Relaxed structures: MnFeCoNi5

In MnFeCoNi5, every Co atom was replaced by Ru, Pd, Ir or Pt. Each began in the structure of MnFeCoNi5, and the atoms and the lattice relaxed within its symmetry.

MnFePtNi5 (Pmm2), held on the lattice of MnFeCoNi5, spin-polarized, relaxed in PBEsol (Quantum ESPRESSO):
{"group": "Pmm2", "cell": {"a": 3.478, "b": 3.525, "c": 6.979}, "sites": [["Fe", "1a", 0, 0, 0.9874], ["Mn", "1a", 0, 0, 0.5116], ["Ni", "1b", 0, 0.5, 0.2462], ["Ni", "1b", 0, 0.5, 0.7532], ["Ni", "1c", 0.5, 0, 0.7532], ["Ni", "1d", 0.5, 0.5, 0.5096], ["Ni", "1d", 0.5, 0.5, 0.9905], ["Pt", "1c", 0.5, 0, 0.2482]]}
